Relaxed structures: Ge7Si7C2

In Ge7Si7C2, one C atom in 4 (next to 4 Si) was replaced by B, N or O. All runs used one cell of 32 atoms, in which the atoms and the lattice relaxed.

Ge7Si7C2 (P1), relaxed in r2SCAN:
32
Lattice="-0.5694 -3.7524 6.4272 0.5695 -3.7527 -6.4273 12.1876 1.8761 -0.0048" pbc="T T T"
Ge 8.832 -1.877 -4.794
Ge 11.248 -1.877 -4.52
Ge 5.672 -3.752 -3.813
Ge 8.047 -3.753 -3.603
Si 2.504 -1.876 -3.192
Si 4.803 -1.876 -2.607
Si 11.524 -1.877 -2.22
Si 1.63 -3.753 -2.056
Ge 8.346 -3.753 -1.272
Ge 8.346 0 -1.272
Ge 10.779 -3.753 -1.064
Ge 10.779 -0.001 -1.064
C 5.247 -5.629 -0.665
C 5.247 -1.876 -0.665
Si 7.177 -5.629 -0.472
Si 7.177 -1.876 -0.472
Si 4.623 -3.752 0.208
Si 4.623 0 0.208
Ge 2.214 -3.752 0.341
Ge 2.214 0 0.341
Si 11.822 -3.753 1.071
Si 11.822 0 1.071
C 1.545 -5.629 1.3
C 1.545 -1.876 1.3
Ge 8.263 -1.877 1.633
Ge 10.678 -1.876 1.907
Ge 5.102 -3.752 2.614
Ge 7.478 -3.753 2.825
Si 1.935 -1.876 3.236
Si 4.234 -1.876 3.82
Si 10.955 -1.877 4.207
Si 1.061 -3.752 4.371

Ge7Si7C2 (P1), relaxed in PBEsol:
32
Lattice="-0.5601 -3.744 6.4057 0.5601 -3.7443 -6.4059 12.1604 1.8722 0.0105" pbc="T T T"
Ge 8.813 -1.872 -4.781
Ge 11.228 -1.872 -4.507
Ge 5.659 -3.744 -3.801
Ge 8.041 -3.744 -3.57
Si 2.493 -1.872 -3.182
Si 4.785 -1.872 -2.59
Si 11.477 -1.872 -2.202
Si 1.615 -3.744 -2.046
Ge 8.318 -3.745 -1.234
Ge 8.318 -0.001 -1.233
Ge 10.75 -3.744 -1.031
Ge 10.75 0 -1.03
C 5.208 -5.616 -0.657
C 5.208 -1.872 -0.657
Si 7.127 -5.617 -0.462
Si 7.127 -1.873 -0.462
Si 4.617 -3.744 0.194
Si 4.617 0 0.194
Ge 2.213 -3.744 0.352
Ge 2.213 0 0.352
Si 11.829 -3.744 1.086
Si 11.829 0 1.086
C 1.571 -5.617 1.294
C 1.571 -1.872 1.294
Ge 8.253 -1.872 1.625
Ge 10.667 -1.872 1.899
Ge 5.098 -3.744 2.604
Ge 7.481 -3.744 2.836
Si 1.933 -1.872 3.224
Si 4.225 -1.872 3.815
Si 10.917 -1.872 4.203
Si 1.054 -3.744 4.36

Ge7Si7C2 (P1), relaxed in B3LYP:
32
Lattice="-0.593 -3.7861 6.5147 0.5909 -3.7893 -6.5168 12.3542 1.8973 -0.0324" pbc="T T T"
Ge 8.948 -1.898 -4.875
Ge 11.403 -1.891 -4.599
Ge 5.758 -3.786 -3.868
Ge 8.157 -3.792 -3.67
Si 2.542 -1.894 -3.23
Si 4.872 -1.892 -2.657
Si 11.701 -1.89 -2.282
Si 1.651 -3.787 -2.099
Ge 8.472 -3.785 -1.323
Ge 8.473 0.003 -1.322
Ge 10.949 -3.784 -1.117
Ge 10.95 0.004 -1.116
C 5.344 -5.679 -0.7
C 5.345 -1.892 -0.699
Si 7.299 -5.679 -0.499
Si 7.3 -1.892 -0.498
Si 4.679 -3.786 0.213
Si 4.68 0.002 0.214
Ge 2.241 -3.786 0.331
Ge 2.242 0.001 0.332
Si 11.957 -3.783 1.059
Si 11.958 0.005 1.06
C 1.533 -5.68 1.332
C 1.535 -1.893 1.333
Ge 8.356 -1.897 1.641
Ge 10.811 -1.889 1.917
Ge 5.166 -3.785 2.648
Ge 7.565 -3.791 2.846
Si 1.95 -1.892 3.285
Si 4.28 -1.891 3.858
Si 11.109 -1.888 4.234
Si 1.059 -3.786 4.417

Ge7Si7C2 (P1), relaxed in HSE06:
32
Lattice="-0.5762 -3.7298 6.4398 0.5755 -3.7319 -6.4411 12.2038 1.8666 -0.0154" pbc="T T T"
Ge 8.841 -1.866 -4.823
Ge 11.263 -1.865 -4.542
Ge 5.695 -3.731 -3.822
Ge 8.076 -3.732 -3.605
Si 2.511 -1.866 -3.206
Si 4.809 -1.866 -2.611
Si 11.528 -1.864 -2.242
Si 1.619 -3.731 -2.069
Ge 8.36 -3.731 -1.278
Ge 8.361 0 -1.278
Ge 10.798 -3.729 -1.066
Ge 10.799 0.002 -1.065
C 5.246 -5.596 -0.669
C 5.246 -1.865 -0.669
Si 7.178 -5.596 -0.478
Si 7.178 -1.865 -0.477
Si 4.63 -3.73 0.206
Si 4.631 0 0.207
Ge 2.222 -3.73 0.333
Ge 2.223 0 0.334
Si 11.844 -3.729 1.063
Si 11.844 0.002 1.063
C 1.553 -5.596 1.295
C 1.553 -1.865 1.296
Ge 8.266 -1.865 1.618
Ge 10.687 -1.864 1.898
Ge 5.119 -3.73 2.619
Ge 7.5 -3.731 2.835
Si 1.935 -1.865 3.234
Si 4.233 -1.865 3.829
Si 10.952 -1.863 4.198
Si 1.043 -3.73 4.372

B substituting for C (next to 4 Si) in Ge7Si7C2 (P1), 1 in 4, relaxed in r2SCAN:
32
Lattice="-0.5949 -3.7092 6.4904 0.5952 -3.7091 -6.4902 12.2916 1.854 -0.0443" pbc="T T T"
Ge 8.914 -1.861 -4.864
Ge 11.331 -1.862 -4.586
Ge 5.713 -3.69 -3.901
Ge 8.08 -3.72 -3.644
Si 2.538 -1.857 -3.276
Si 4.821 -1.855 -2.684
Si 11.655 -1.858 -2.284
Si 1.658 -3.702 -2.072
Ge 8.459 -3.712 -1.313
Ge 8.47 0.004 -1.31
Ge 10.88 -3.721 -1.114
Ge 10.9 0.011 -1.108
C 5.293 -5.564 -0.669
B 5.255 -1.854 -0.671
Si 7.239 -5.565 -0.494
Si 7.284 -1.853 -0.493
Si 4.655 -3.741 0.206
Si 4.654 0.033 0.206
Ge 2.246 -3.74 0.346
Ge 2.25 0.031 0.348
Si 11.883 -3.712 1.033
Si 11.931 0.003 1.039
C 1.486 -5.566 1.297
C 1.549 -1.852 1.318
Ge 8.353 -1.853 1.615
Ge 10.755 -1.847 1.907
Ge 5.122 -3.728 2.591
Ge 7.496 -3.702 2.846
Si 1.956 -1.852 3.259
Si 4.259 -1.853 3.853
Si 11.09 -1.853 4.202
Si 1.082 -3.716 4.421

B substituting for C (next to 4 Si) in Ge7Si7C2 (P1), 1 in 4, relaxed in PBEsol:
32
Lattice="-0.5919 -3.7019 6.4759 0.5932 -3.6931 -6.4706 12.2702 1.8465 -0.0427" pbc="T T T"
Ge 8.903 -1.854 -4.866
Ge 11.319 -1.857 -4.581
Ge 5.704 -3.677 -3.891
Ge 8.077 -3.705 -3.623
Si 2.531 -1.849 -3.27
Si 4.808 -1.848 -2.669
Si 11.622 -1.854 -2.275
Si 1.651 -3.689 -2.06
Ge 8.439 -3.702 -1.286
Ge 8.453 0.001 -1.291
Ge 10.859 -3.712 -1.089
Ge 10.88 0.01 -1.083
C 5.263 -5.548 -0.662
B 5.219 -1.849 -0.665
Si 7.199 -5.55 -0.494
Si 7.237 -1.845 -0.5
Si 4.646 -3.736 0.196
Si 4.645 0.038 0.193
Ge 2.242 -3.73 0.361
Ge 2.246 0.03 0.36
Si 11.89 -3.705 1.043
Si 11.945 0.001 1.046
C 1.506 -5.55 1.296
C 1.577 -1.847 1.315
Ge 8.344 -1.846 1.589
Ge 10.745 -1.84 1.891
Ge 5.117 -3.72 2.584
Ge 7.499 -3.688 2.845
Si 1.955 -1.849 3.25
Si 4.251 -1.852 3.851
Si 11.06 -1.853 4.19
Si 1.078 -3.707 4.416

B substituting for C (next to 4 Si) in Ge7Si7C2 (P1), 1 in 4, relaxed in HSE06:
32
Lattice="-0.585 -3.7196 6.4462 0.5844 -3.724 -6.4487 12.3091 1.8617 -0.0222" pbc="T T T"
Ge 8.929 -1.868 -4.814
Ge 11.348 -1.87 -4.553
Ge 5.704 -3.703 -3.855
Ge 8.079 -3.735 -3.614
Si 2.532 -1.865 -3.249
Si 4.82 -1.863 -2.659
Si 11.664 -1.862 -2.249
Si 1.652 -3.716 -2.066
Ge 8.471 -3.727 -1.269
Ge 8.484 0.008 -1.263
Ge 10.894 -3.734 -1.093
Ge 10.915 0.014 -1.085
C 5.291 -5.583 -0.651
B 5.259 -1.859 -0.651
Si 7.227 -5.584 -0.484
Si 7.278 -1.859 -0.487
Si 4.659 -3.76 0.21
Si 4.66 0.039 0.212
Ge 2.247 -3.752 0.346
Ge 2.252 0.031 0.35
Si 11.919 -3.724 1.049
Si 11.968 0.006 1.057
C 1.5 -5.585 1.281
C 1.565 -1.856 1.303
Ge 8.38 -1.858 1.62
Ge 10.784 -1.851 1.895
Ge 5.122 -3.739 2.594
Ge 7.504 -3.715 2.835
Si 1.961 -1.857 3.241
Si 4.27 -1.858 3.833
Si 11.113 -1.855 4.193
Si 1.089 -3.727 4.384

N substituting for C (next to 4 Si) in Ge7Si7C2 (P1), 1 in 4, relaxed in r2SCAN:
32
Lattice="-0.5642 -3.7534 6.3452 0.5458 -3.8675 -6.4144 12.0596 1.9316 0.0265" pbc="T T T"
Ge 8.752 -1.982 -4.766
Ge 11.16 -1.943 -4.518
Ge 5.645 -3.798 -3.802
Ge 8.003 -3.801 -3.439
Si 2.469 -1.961 -3.172
Si 4.737 -2.083 -2.545
Si 11.387 -1.93 -2.207
Si 1.605 -3.861 -2.087
Ge 8.172 0.005 -1.282
Ge 10.671 -3.843 -1.09
Ge 8.266 -3.543 -1.068
Ge 10.624 -0.038 -1.057
N 5.215 -2.546 -0.849
C 5.228 -5.592 -0.693
Si 7.174 -5.587 -0.545
Si 6.397 -1.339 -0.264
Si 4.61 -3.933 0.107
Ge 2.223 -3.836 0.292
Ge 2.3 0.005 0.311
Si 4.754 0.363 0.27
Si 11.714 -3.78 1.029
Si 11.734 0.028 1.056
C 1.556 -5.693 1.242
C 1.589 -1.911 1.25
Ge 8.041 -1.849 1.501
Ge 10.528 -1.867 1.829
Ge 5.039 -3.856 2.614
Ge 7.416 -3.8 2.721
Si 1.933 -1.895 3.184
Si 4.228 -1.864 3.757
Si 10.794 -1.883 4.148
Si 1.051 -3.8 4.28

N substituting for C (next to 4 Si) in Ge7Si7C2 (P1), 1 in 4, relaxed in PBEsol:
32
Lattice="-0.5545 -3.704 6.2586 0.5348 -3.9151 -6.3852 12.0384 1.9332 0.0586" pbc="T T T"
Ge 8.758 -2.069 -4.801
Ge 11.155 -1.99 -4.516
Ge 5.644 -3.801 -3.789
Ge 8.009 -3.859 -3.35
Si 2.452 -1.982 -3.156
Si 4.717 -2.085 -2.523
Si 11.347 -1.955 -2.191
Si 1.594 -3.891 -2.096
Ge 8.139 -0.048 -1.253
Ge 10.588 -3.874 -1.093
Ge 10.592 -0.066 -1.03
Ge 8.196 -3.415 -0.948
N 5.197 -2.537 -0.833
C 5.211 -5.577 -0.736
Si 7.153 -5.58 -0.682
Si 6.334 -1.315 -0.212
Si 4.607 -3.939 0.1
Ge 2.224 -3.831 0.276
Ge 2.288 0.013 0.322
Si 4.725 0.387 0.255
Si 11.723 -3.75 0.996
Si 11.763 0.035 1.057
C 1.574 -5.682 1.181
C 1.626 -1.903 1.214
Ge 8.021 -1.812 1.53
Ge 10.512 -1.856 1.778
Ge 5.06 -3.824 2.583
Ge 7.456 -3.85 2.649
Si 1.938 -1.878 3.14
Si 4.229 -1.824 3.714
Si 10.758 -1.846 4.103
Si 1.035 -3.775 4.216

N substituting for C (next to 4 Si) in Ge7Si7C2 (P1), 1 in 4, relaxed in HSE06:
32
Lattice="-0.5707 -3.7392 6.3496 0.5543 -3.8537 -6.4192 12.0552 1.9217 0.0121" pbc="T T T"
Ge 8.755 -2.008 -4.798
Ge 11.166 -1.927 -4.534
Ge 5.656 -3.787 -3.798
Ge 8.018 -3.797 -3.421
Si 2.469 -1.953 -3.18
Si 4.741 -2.076 -2.543
Si 11.361 -1.928 -2.233
Si 1.586 -3.845 -2.097
Ge 8.166 -0.006 -1.302
Ge 10.68 -3.833 -1.101
Ge 10.62 -0.042 -1.057
Ge 8.267 -3.528 -1.045
N 5.215 -2.525 -0.85
C 5.219 -5.568 -0.697
Si 7.162 -5.578 -0.565
Si 6.388 -1.317 -0.271
Si 4.621 -3.912 0.106
Ge 2.235 -3.82 0.28
Ge 2.31 0 0.298
Si 4.758 0.372 0.277
Si 11.719 -3.769 1.008
Si 11.735 0.032 1.042
C 1.567 -5.671 1.235
C 1.596 -1.897 1.243
Ge 8.038 -1.847 1.479
Ge 10.529 -1.855 1.81
Ge 5.044 -3.841 2.62
Ge 7.429 -3.806 2.7
Si 1.922 -1.887 3.182
Si 4.219 -1.858 3.767
Si 10.756 -1.888 4.126
Si 1.021 -3.786 4.273

O substituting for C (next to 4 Si) in Ge7Si7C2 (P1), 1 in 4, relaxed in r2SCAN:
32
Lattice="-0.6455 -3.8549 6.4661 0.6451 -3.8523 -6.4646 12.2669 1.9274 -0.1421" pbc="T T T"
Ge 2.744 -3.757 -6.08
Si 5.029 -3.07 -5.966
Ge 8.909 -1.939 -4.924
Ge 11.33 -1.954 -4.674
Ge 5.777 -3.856 -3.855
Ge 8.15 -3.87 -3.778
Si 2.585 -1.925 -3.136
Si 5.032 -1.923 -2.699
Si 11.645 -1.935 -2.358
Si 1.685 -3.864 -2.052
Ge 8.47 -3.884 -1.433
Ge 8.48 0.031 -1.441
Ge 10.918 0.012 -1.25
Ge 10.905 -3.863 -1.219
O 5.728 -1.921 -1.141
C 5.375 -5.783 -0.814
Si 7.361 -1.923 -0.736
Si 7.294 -5.783 -0.626
Ge 2.105 -3.946 0.391
Si 4.389 -4.637 0.502
Si 11.851 0.001 0.946
Si 11.753 -3.855 1.01
C 1.496 -1.931 1.342
C 1.371 -5.778 1.409
Ge 8.232 -1.914 1.482
Ge 10.665 -1.898 1.765
Ge 5.154 -3.853 2.608
Ge 7.536 -3.837 2.675
Si 1.903 -1.928 3.263
Si 4.228 -1.931 3.748
Si 11.005 -1.917 4.083
Si 1.04 -3.841 4.404

O substituting for C (next to 4 Si) in Ge7Si7C2 (P1), 1 in 4, relaxed in PBEsol:
32
Lattice="-0.6356 -3.8482 6.445 0.6354 -3.8466 -6.4441 12.2427 1.9239 -0.1254" pbc="T T T"
Ge 2.717 -3.758 -6.041
Si 5.005 -3.075 -5.938
Ge 8.888 -1.938 -4.912
Ge 11.306 -1.959 -4.663
Ge 5.768 -3.861 -3.833
Ge 8.145 -3.866 -3.743
Si 2.581 -1.921 -3.142
Si 5.01 -1.919 -2.699
Si 11.613 -1.934 -2.345
Si 1.681 -3.856 -2.045
Ge 8.451 -3.878 -1.397
Ge 8.458 0.03 -1.407
Ge 10.886 -3.857 -1.19
Ge 10.898 0.011 -1.226
O 5.668 -1.921 -1.11
C 5.344 -5.774 -0.797
Si 7.31 -1.921 -0.729
Si 7.253 -5.774 -0.619
Ge 2.09 -3.933 0.408
Si 4.376 -4.621 0.511
Si 11.75 -3.85 1.027
Si 11.864 0.001 0.953
C 1.524 -1.928 1.329
C 1.386 -5.768 1.398
Ge 8.226 -1.906 1.467
Ge 10.654 -1.889 1.754
Ge 5.165 -3.836 2.609
Ge 7.554 -3.826 2.684
Si 1.9 -1.925 3.25
Si 4.217 -1.93 3.754
Si 10.98 -1.912 4.073
Si 1.043 -3.838 4.392

O substituting for C (next to 4 Si) in Ge7Si7C2 (P1), 1 in 4, relaxed in B3LYP:
32
Lattice="-0.6726 -3.8965 6.5597 0.6706 -3.8936 -6.5582 12.4236 1.9507 -0.1784" pbc="T T T"
Si 5.111 -3.081 -6.058
Ge 9.021 -1.956 -5.017
Ge 11.484 -1.964 -4.748
Ge 5.859 -3.895 -3.925
Ge 8.261 -3.922 -3.868
Si 2.622 -1.947 -3.177
Si 5.118 -1.944 -2.753
Si 11.804 -1.951 -2.416
Si 1.698 -3.904 -2.092
Ge 8.586 -3.936 -1.504
Ge 8.59 0.047 -1.508
Ge 11.06 -3.905 -1.267
Ge 11.068 0.018 -1.29
O 5.853 -1.946 -1.212
C 5.448 -5.84 -0.839
Si 7.491 -1.943 -0.792
Si 7.39 -5.839 -0.646
Ge 2.139 -3.993 0.38
Ge 2.138 0.102 0.374
Si 4.441 -4.704 0.505
Si 11.976 0.005 0.938
Si 11.897 -3.896 0.988
C 1.369 -5.844 1.444
C 1.471 -1.949 1.392
Ge 8.326 -1.94 1.458
Ge 10.799 -1.925 1.783
Ge 5.2 -3.891 2.634
Ge 7.61 -3.869 2.684
Si 1.91 -1.946 3.315
Si 4.261 -1.947 3.795
Si 11.143 -1.938 4.118
Si 1.032 -3.884 4.455

O substituting for C (next to 4 Si) in Ge7Si7C2 (P1), 1 in 4, relaxed in HSE06:
32
Lattice="-0.6495 -3.8453 6.4734 0.649 -3.8452 -6.4735 12.2694 1.9233 -0.1492" pbc="T T T"
Si 5.033 -3.06 -5.962
Ge 8.907 -1.935 -4.942
Ge 11.335 -1.951 -4.682
Ge 5.794 -3.856 -3.858
Ge 8.174 -3.873 -3.787
Si 2.594 -1.922 -3.155
Si 5.043 -1.92 -2.714
Si 11.637 -1.929 -2.366
Si 1.676 -3.853 -2.065
Ge 8.476 0.04 -1.451
Ge 8.471 -3.885 -1.444
Ge 10.911 -3.855 -1.213
O 5.719 -1.924 -1.15
Ge 10.918 0.014 -1.242
C 5.361 -5.768 -0.807
Si 7.354 -1.922 -0.762
Si 7.279 -5.77 -0.622
Ge 2.106 -3.933 0.386
Ge 2.101 0.091 0.381
Si 4.389 -4.629 0.515
Si 11.861 0.003 0.944
Si 11.764 -3.847 1.005
C 1.498 -1.923 1.34
C 1.376 -5.768 1.406
Ge 8.234 -1.909 1.444
Ge 10.67 -1.894 1.762
Ge 5.168 -3.834 2.614
Ge 7.558 -3.817 2.674
Si 1.898 -1.922 3.26
Si 4.22 -1.925 3.764
Si 10.993 -1.912 4.081
Si 1.026 -3.836 4.398
